Crystal record: Sn6S5 (C2/m)

Sn6S5 was built from Pb6S5 (C2/m) by replacing Pb by Sn.

How was it computed?
Structure relaxed by PBEsol in the program VASP. Also run on that structure: the hybrid HSE06 (VASP). Relaxed separately: the machine-learned potential PET-OMat-S.

Computing times, on virtual CPUs of a shared Intel Xeon server
Method | k-points | One run
PBEsol (VASP) | 5×5×5 | 5 min on 1 CPU
r2SCAN (VASP) | 5×5×5 | 2.4 min on 6 CPUs
TM (VASP) | 5×5×5 | 3.9 min on 4 CPUs
HSE06 (VASP) | 6×6×6 | 1.7 h on 16 CPUs
PET-OMat-S | n/a | under 1 s on 1 CPU
One run is the wall time to compute the 11-atom cell from scratch, at fixed geometry with those k-points, plus any analysis of its bands, orbitals and charges, which differs between methods. HSE06 (VASP) takes its exact exchange from every second k-point along each axis.

A machine-learned potential finds that this structure, once disturbed, distorts and gains at least 14 meV per atom. The formation energy's elemental references include the S8 molecule. HSE06 tends to make a metal's bands too wide and its moments too large, so a GGA is often nearer to measurement. The density of states is a broadened average over interpolated bands, and can be 20% or more from the value at the Fermi level itself.

What does the calculation predict?
Method | Formation energy (eV/atom) | Volume per atom (Å³) | Bulk modulus (GPa) | Density of states within 0.4 eV of E_F (states/eV per atom)
PBEsol | −0.357 | 23.53 | n/a | 0.31
HSE06 | n/a | n/a | n/a | 0.24
PET-OMat-S | −0.309 | 25.34 | 34 | n/a

It has no band gap in PBEsol. It has none in HSE06 either. Local-orbital PBEsol in the program SIESTA disagrees on the formation energy, giving −0.480 eV/atom.

What is known of its stability?
At 0 K, PET-OMat-S finds it unstable, with imaginary vibration at the zone centre (down to 74i cm⁻¹).

Where are the atoms?
The crystal is monoclinic (C2/m). Its primitive cell in extended XYZ format, in Å:
11
Lattice="3.437 -6.1963 -0.0523 3.437 6.1963 -0.0523 -2.4021 0 6.1123" pbc="T T T"
S 0 0 0
S 3.437 -2.623 -0.052
S 3.437 2.623 -0.052
S 2.236 -4.345 3.004
S 2.236 4.345 3.004
Sn 0.046 0 4.609
Sn 4.426 0 1.399
Sn 3.174 -1.875 4.408
Sn 1.298 1.875 1.599
Sn 1.298 -1.875 1.599
Sn 3.174 1.875 4.408